Computed properties of LaYMn2Co2Sb4 (C222)

This crystal was derived from LaMnRuP2 (I-4m2) by replacing 50% of the La by Y in an ordered pattern, then replacing Ru by Co, then replacing P by Sb.

How was it computed?
Our DFT code relaxed the cell in PBEsol, with our DFT code's soft PAW datasets, plane waves to 420 eV, Gaussian smearing of 0.1 eV. A copy was also relaxed with the machine-learned potential MACE-MPA-0.

Computing times, on virtual CPUs of a shared AMD EPYC server
Method | k-points | One run
PBEsol (our DFT code) | 7×6×7 | 3.1 min on 2 CPUs
MACE-MPA-0 | n/a | under 1 s on 1 CPU
PBEsol+DMFT (w2dynamics) | 6×6×6 | not given
One run is the wall time to compute the 10-atom cell from scratch, at fixed geometry with those k-points, plus any analysis of its bands, orbitals and charges, which differs between methods. DMFT's k-points and times are for primitive cells, which can have fewer atoms, and one run covers its bands and all the iterations of its loop.

The formation energy's elemental references include antiferromagnetic fcc Mn. The density of states is a broadened average over interpolated bands, and can be 20% or more from the value at the Fermi level itself. Bulk LaYMn2Co2Sb4 was computed with parallel spins. At its relaxed geometry under PBEsol, one antiparallel start ends within 15 meV per magnetic atom, so the true order is left open.

What does the calculation predict?
Property | PBEsol | MACE-MPA-0
Formation energy (eV/atom) | −0.330 | −0.391
Spin moment per atom (μB) | 0.71 | n/a
Volume per atom (Å³) | 20.16 | 21.03
Bulk modulus (GPa) | n/a | 79
Density of states at E_F (states/eV per atom) | 1.01 | n/a
Highest phonon at Γ (cm⁻¹) | 264 | 238

It has no band gap in PBEsol, and the states at the Fermi level are mainly Mn d and Co d. r2SCAN in our DFT code has no result, as it relaxes the crystal to another structure. OFR2 in the program VASP has no result, as it failed a test of convergence. Dynamical mean-field theory (PBEsol+DMFT in w2dynamics; U = 7.3 eV and J = 0.88 eV on Co d; U = 6 eV and J = 0.76 eV on Mn d; a static U of 2 eV on Sb p; no 4f states) describes the paramagnet at 600 K. Such results depend on U and J, and some true Mott insulators stay metals. The paramagnet is a bad metal, in which d electrons of Mn scatter too strongly to form quasiparticles, so it has no mass enhancement. It has unscreened d moments of up to 2.8 μB.

What is known of its stability?
At 0 K, PBEsol finds it unstable, with imaginary vibration at the zone centre (down to 41i cm⁻¹).

Where are the atoms?
Orthorhombic, C222 (No. 21), with a = 6.055 Å, b = 10.990 Å, c = 6.059 Å
Sb 4h (0, 0.1324, 1/2), 4g (0, 0.3696, 0)
Mn 4k (1/4, 1/4, 0.247)
Co 4k (1/4, 3/4, 0.246)
Y 2a (0, 0, 0)
La 2c (0, 1/2, 1/2)